Relaxed structures: TiNb

Biaxial strain was applied to TiNb in the (010) plane. Positive strain is tensile. Indices refer to the conventional cell of the ordered crystal (Cmmm). On the cubic axes of the simpler crystal in which Ti and Nb aren't told apart, (010) is of the type {110}. The atoms and the rest of the lattice relaxed, so that the only stress is the imposed one.

TiNb (Cmmm), +1% biaxial strain in the (010) plane, relaxed in PBE (VASP):
{"group": "Cmmm", "cell": {"a": 3.295, "b": 4.576, "c": 4.688}, "sites": [["Nb", "2a", 0, 0, 0], ["Ti", "2c", 0, 0.5, 0.5]]}

TiNb (Cmmm), +2% biaxial strain in the (010) plane, relaxed in PBE (VASP):
{"group": "Cmmm", "cell": {"a": 3.327, "b": 4.522, "c": 4.734}, "sites": [["Nb", "2a", 0, 0, 0], ["Ti", "2c", 0, 0.5, 0.5]]}

TiNb (Cmmm), +3% biaxial strain in the (010) plane, relaxed in PBE (VASP):
{"group": "Cmmm", "cell": {"a": 3.36, "b": 4.466, "c": 4.781}, "sites": [["Nb", "2a", 0, 0, 0], ["Ti", "2c", 0, 0.5, 0.5]]}

TiNb (Cmmm), +3% biaxial strain in the (010) plane, other dimensions held, relaxed in PBE (VASP):
{"group": "Cmmm", "cell": {"a": 3.36, "b": 4.63, "c": 4.781}, "sites": [["Nb", "2a", 0, 0, 0], ["Ti", "2c", 0, 0.5, 0.5]]}
